Relaxed structures: SrPtP6

In SrPtP6, every Sr atom was replaced by Ca or Ba. Each began in the structure of SrPtP6, and the atoms and the lattice relaxed within its symmetry.

SrPtP6 (C2/m), relaxed in vdW-DF (SIESTA):
{"group": "C2/m", "cell": {"a": 8.433, "b": 8.18, "c": 6.285, "beta": 121.95}, "sites": [["P", "4i", 0.0215, 0.5, 0.1971], ["P", "8j", 0.2462, 0.3016, 0.327], ["Pt", "2c", 0, 0, 0.5], ["Sr", "2a", 0, 0, 0]]}

CaPtP6 (C2/m), relaxed in PBEsol (VASP):
{"group": "C2/m", "cell": {"a": 7.869, "b": 7.849, "c": 5.906, "beta": 120.21}, "sites": [["Ca", "2a", 0, 0, 0], ["P", "4i", 0.009, 0.5, 0.1945], ["P", "8j", 0.24, 0.2997, 0.3168], ["Pt", "2c", 0, 0, 0.5]]}

BaPtP6 (C2/m), relaxed in PBEsol (VASP):
{"group": "C2/m", "cell": {"a": 8.214, "b": 8.22, "c": 6.138, "beta": 122.51}, "sites": [["Ba", "2a", 0, 0, 0], ["P", "4i", 0.0144, 0.5, 0.1931], ["P", "8j", 0.2455, 0.3089, 0.3309], ["Pt", "2c", 0, 0, 0.5]]}

BaPtP6 (C2/m), relaxed in vdW-DF (SIESTA):
{"group": "C2/m", "cell": {"a": 8.553, "b": 8.39, "c": 6.411, "beta": 122.62}, "sites": [["Ba", "2a", 0, 0, 0], ["P", "4i", 0.0231, 0.5, 0.1969], ["P", "8j", 0.2492, 0.3062, 0.3339], ["Pt", "2c", 0, 0, 0.5]]}

CaPtP6 (C2/m), held on the lattice of SrPtP6, relaxed in r2SCAN (VASP):
{"group": "C2/m", "cell": {"a": 8.331, "b": 8.029, "c": 6.214, "beta": 123.09}, "sites": [["Ca", "2a", 0, 0, 0], ["P", "4i", 0.0208, 0.5, 0.1932], ["P", "8j", 0.2433, 0.3017, 0.3272], ["Pt", "2c", 0, 0, 0.5]]}

CaPtP6 (C2/m), held on the lattice of SrPtP6, relaxed in PBEsol (VASP):
{"group": "C2/m", "cell": {"a": 8.043, "b": 8.038, "c": 6.053, "beta": 121.63}, "sites": [["Ca", "2a", 0, 0, 0], ["P", "4i", 0.0117, 0.5, 0.1923], ["P", "8j", 0.241, 0.3023, 0.3214], ["Pt", "2c", 0, 0, 0.5]]}
